Relaxed structures: Ag12Zn3Ga

One point defect at a time was put into Ag12Zn3Ga: Zn vacancy (site 2 of 2); Ag vacancy (site 3 of 5); Ag vacancy (site 5 of 5). The perfect cell has 32 atoms. Its lattice was held, and the atoms relaxed.

Ag12Zn3Ga (P4/mmm), relaxed in r2SCAN:
{"group": "P4/mmm", "cell": {"a": 4.089, "c": 15.883}, "sites": [["Ag", "1a", 0, 0, 0], ["Ag", "1b", 0, 0, 0.5], ["Ag", "2g", 0, 0, 0.2488], ["Ag", "4i", 0, 0.5, 0.1245], ["Ag", "4i", 0, 0.5, 0.3735], ["Ga", "1d", 0.5, 0.5, 0.5], ["Zn", "1c", 0.5, 0.5, 0], ["Zn", "2h", 0.5, 0.5, 0.2493]]}

Ag12Zn3Ga (P4/mmm), relaxed in PBEsol:
{"group": "P4/mmm", "cell": {"a": 4.038, "c": 15.793}, "sites": [["Ag", "1a", 0, 0, 0], ["Ag", "1b", 0, 0, 0.5], ["Ag", "2g", 0, 0, 0.2488], ["Ag", "4i", 0, 0.5, 0.1245], ["Ag", "4i", 0, 0.5, 0.3736], ["Ga", "1d", 0.5, 0.5, 0.5], ["Zn", "1c", 0.5, 0.5, 0], ["Zn", "2h", 0.5, 0.5, 0.2492]]}

A neutral Zn vacancy (site 2 of 2) in Ag12Zn3Ga (P4/mmm), 32-atom cell, relaxed in r2SCAN:
{"group": "I4mm", "cell": {"a": 5.783, "c": 31.766}, "sites": [["Ag", "4b", 0, 0.5, 0.0011], ["Ag", "4b", 0, 0.5, 0.1242], ["Ag", "4b", 0, 0.5, 0.2489], ["Ag", "4b", 0, 0.5, 0.3758], ["Ag", "8c", 0.2491, 0.2491, 0.3129], ["Ag", "8c", 0.2493, 0.2493, 0.1855], ["Ag", "8c", 0.2493, 0.2493, 0.0632], ["Ag", "8c", 0.2496, 0.2496, 0.9384], ["Ga", "2a", 0, 0, 0.2476], ["Ga", "2a", 0, 0, 0.75], ["Zn", "2a", 0, 0, 0.0022], ["Zn", "2a", 0, 0, 0.3755], ["Zn", "2a", 0, 0, 0.5004], ["Zn", "2a", 0, 0, 0.6244], ["Zn", "2a", 0, 0, 0.8753]]}

A neutral Zn vacancy (site 2 of 2) in Ag12Zn3Ga (P4/mmm), 32-atom cell, relaxed in PBEsol:
{"group": "I4mm", "cell": {"a": 5.711, "c": 31.587}, "sites": [["Ag", "4b", 0, 0.5, 0.0012], ["Ag", "4b", 0, 0.5, 0.1243], ["Ag", "4b", 0, 0.5, 0.2489], ["Ag", "4b", 0, 0.5, 0.3757], ["Ag", "8c", 0.2491, 0.2491, 0.1856], ["Ag", "8c", 0.2491, 0.2491, 0.0633], ["Ag", "8c", 0.2494, 0.2494, 0.3127], ["Ag", "8c", 0.2498, 0.2498, 0.9384], ["Ga", "2a", 0, 0, 0.2479], ["Ga", "2a", 0, 0, 0.7496], ["Zn", "2a", 0, 0, 0.0019], ["Zn", "2a", 0, 0, 0.3754], ["Zn", "2a", 0, 0, 0.5007], ["Zn", "2a", 0, 0, 0.6244], ["Zn", "2a", 0, 0, 0.8754]]}

A neutral Ag vacancy (site 3 of 5) in Ag12Zn3Ga (P4/mmm), 32-atom cell, relaxed in r2SCAN:
{"group": "I4mm", "cell": {"a": 5.783, "c": 31.766}, "sites": [["Ag", "2a", 0, 0, 0.0016], ["Ag", "2a", 0, 0, 0.2481], ["Ag", "2a", 0, 0, 0.3757], ["Ag", "2a", 0, 0, 0.5019], ["Ag", "2a", 0, 0, 0.6241], ["Ag", "2a", 0, 0, 0.7486], ["Ag", "2a", 0, 0, 0.8758], ["Ag", "8c", 0.2457, 0.2457, 0.0648], ["Ag", "8c", 0.2462, 0.2462, 0.1838], ["Ag", "8c", 0.2498, 0.2498, 0.3126], ["Ag", "8c", 0.2499, 0.2499, 0.4388], ["Ga", "4b", 0, 0.5, 0.2478], ["Zn", "4b", 0, 0.5, 0.0022], ["Zn", "4b", 0, 0.5, 0.1242], ["Zn", "4b", 0, 0.5, 0.3757]]}

A neutral Ag vacancy (site 3 of 5) in Ag12Zn3Ga (P4/mmm), 32-atom cell, relaxed in PBEsol:
{"group": "I4mm", "cell": {"a": 5.711, "c": 31.587}, "sites": [["Ag", "2a", 0, 0, 0.0016], ["Ag", "2a", 0, 0, 0.2482], ["Ag", "2a", 0, 0, 0.3757], ["Ag", "2a", 0, 0, 0.5017], ["Ag", "2a", 0, 0, 0.6242], ["Ag", "2a", 0, 0, 0.7487], ["Ag", "2a", 0, 0, 0.8757], ["Ag", "8c", 0.2461, 0.2461, 0.0647], ["Ag", "8c", 0.2467, 0.2467, 0.1841], ["Ag", "8c", 0.2498, 0.2498, 0.3125], ["Ag", "8c", 0.2499, 0.2499, 0.4387], ["Ga", "4b", 0, 0.5, 0.248], ["Zn", "4b", 0, 0.5, 0.002], ["Zn", "4b", 0, 0.5, 0.1243], ["Zn", "4b", 0, 0.5, 0.3756]]}

A neutral Ag vacancy (site 5 of 5) in Ag12Zn3Ga (P4/mmm), 32-atom cell, relaxed in r2SCAN:
31
Lattice="-4.0891 4.0891 0 -4.0891 -4.0891 0 4.0891 0 15.883" pbc="T T T"
Zn -2.046 -2.045 0.024
Ag -4.089 0.002 0.027
Ag 0 -0.002 0.027
Zn -2.043 2.045 0.024
Ag -4.089 -2.045 2.003
Ag -6.134 0 2.035
Ag -2.045 0 2.035
Ag -4.089 2.045 2.02
Zn -2.038 -2.045 4.013
Ag -4.089 -0.095 4.025
Ag 0 0.095 4.025
Zn -2.051 2.045 4.013
Ag -6.134 0 5.93
Ag -2.045 0 5.93
Ag -4.089 2.045 5.924
Ga -2.033 -2.045 7.861
Ag -4.089 -0.102 7.868
Ag 0 0.102 7.868
Ga -2.056 2.045 7.861
Ag 0 -2.045 9.885
Ag -2.045 0 9.91
Ag 2.045 0 9.91
Ag 0 2.045 9.936
Zn -2.039 -2.045 11.906
Ag -4.089 0.006 11.913
Ag 0 -0.006 11.913
Zn -2.05 2.045 11.906
Ag 0 -2.045 13.908
Ag -2.045 0 13.909
Ag 2.045 0 13.909
Ag 0 2.045 13.91

A neutral Ag vacancy (site 5 of 5) in Ag12Zn3Ga (P4/mmm), 32-atom cell, relaxed in PBEsol:
31
Lattice="-4.0379 4.0379 0 -4.0379 -4.0379 0 4.0379 0 15.7934" pbc="T T T"
Zn -2.02 -2.019 0.022
Ag -4.038 0.001 0.027
Ag 0 -0.001 0.027
Zn -2.018 2.019 0.022
Ag -4.038 -2.019 1.991
Ag -6.057 0 2.023
Ag -2.019 0 2.023
Ag -4.038 2.019 2.006
Zn -2.014 -2.019 3.987
Ag -4.038 -0.087 4
Ag 0 0.087 4
Zn -2.024 2.019 3.987
Ag -6.057 0 5.9
Ag -2.019 0 5.9
Ag -4.038 2.019 5.895
Ga -2.016 -2.019 7.819
Ag -4.038 -0.089 7.828
Ag 0 0.089 7.828
Ga -2.022 2.019 7.819
Ag 0 -2.019 9.838
Ag -2.019 0 9.85
Ag 2.019 0 9.85
Ag 0 2.019 9.873
Zn -2.015 -2.019 11.842
Ag -4.038 0.002 11.845
Ag 0 -0.002 11.845
Zn -2.023 2.019 11.842
Ag 0 -2.019 13.827
Ag -2.019 0 13.83
Ag 2.019 0 13.83
Ag 0 2.019 13.833
